Monoclinic HfTa2VS8 from first principles

The starting structure is that of HfS2 (P-3m1), with 1/2 of the Hf replaced by Ta and 1/4 of the Hf replaced by V in one ordered arrangement.

We optimised the atoms and lattice with plane-wave r2SCAN+D3(BJ) in our DFT code, keeping the symmetry. We then ran the hybrid HSE06+D3(BJ) (our DFT code) on the result. For comparison we relaxed it with rVV10 (our DFT code).

Computing times, on virtual CPUs of a shared AMD EPYC server
Method | k-points | One run
r2SCAN+D3(BJ) (our DFT code) | 6×10×3 | 2.2 min on 2 CPUs
r2SCAN+D3(BJ) (VASP) | 6×10×3 | not given
rVV10 (our DFT code) | 6×10×3 | 74 s on 2 CPUs
r2SCAN+rVV10 (our DFT code) | 6×10×3 | 89 s on 2 CPUs
HSE03 (our DFT code) | 3×6×2 | 3.6 min on 2 CPUs
HSE06+D3(BJ) (our DFT code) | 6×10×3 | 2.2 min on 12 CPUs
PBEsol+DMFT (w2dynamics) | 10×6×4 | not given
One run is the wall time to compute the 12-atom cell from scratch, at fixed geometry with those k-points, plus any analysis of its bands, orbitals and charges, which differs between methods. DMFT's k-points and times are for primitive cells, which can have fewer atoms, and one run covers its bands and all the iterations of its loop.

r2SCAN+D3(BJ) tends to overstate a metal's moments. The formation energy's elemental references include the S8 molecule. HSE06+D3(BJ) tends to make a metal's bands too wide and its moments too large, so a GGA is often nearer to measurement. The density of states is a broadened average over interpolated bands, and can be 20% or more from the value at the Fermi level itself. Bulk HfTa2VS8 was computed with parallel spins. At its relaxed geometry under rVV10, the lower of two antiparallel starts ends within 15 meV per magnetic atom, so the true order is left open.

Monoclinic, P2/m (No. 10), with a = 5.977 Å, b = 3.429 Å, c = 11.636 Å, β = 90.0°
S 2n (0.175, 1/2, 0.3704), 2n (0.835, 1/2, 0.1202), 2m (0.340, 0, 0.6285), 2m (0.332, 0, 0.1238)
V 1a (0, 0, 0)
Hf 1c (0, 0, 1/2)
Ta 1e (1/2, 1/2, 0), 1h (1/2, 1/2, 1/2)

Formation energy (eV/atom): r2SCAN+D3(BJ) gives −1.377, rVV10 gives −1.224
Spin moment per atom (μB): r2SCAN+D3(BJ) gives 0.16, HSE06+D3(BJ) gives 0.15, rVV10 gives 0.15
Volume per atom (Å³): r2SCAN+D3(BJ) gives 19.87, rVV10 gives 20.32
Density of states within 0.4 eV of E_F (states/eV per atom): r2SCAN+D3(BJ) gives 0.35, HSE06+D3(BJ) gives 0.17, rVV10 gives 0.46

It has no band gap in r2SCAN+D3(BJ), and the states at the Fermi level are mainly Ta d, V d and S p. It has none in HSE06+D3(BJ) either. Dynamical mean-field theory (PBEsol+DMFT in w2dynamics; U = 4.9 eV and J = 0.64 eV on V d; a static U of 3 eV on S p) describes the paramagnet at 600 K. Such results depend on U and J, and some true Mott insulators stay metals. The paramagnet is a metal whose quasiparticles are damped, so its mass enhancement is rough. It has a mass enhancement of 2.9 and unscreened d moments of up to 1.9 μB.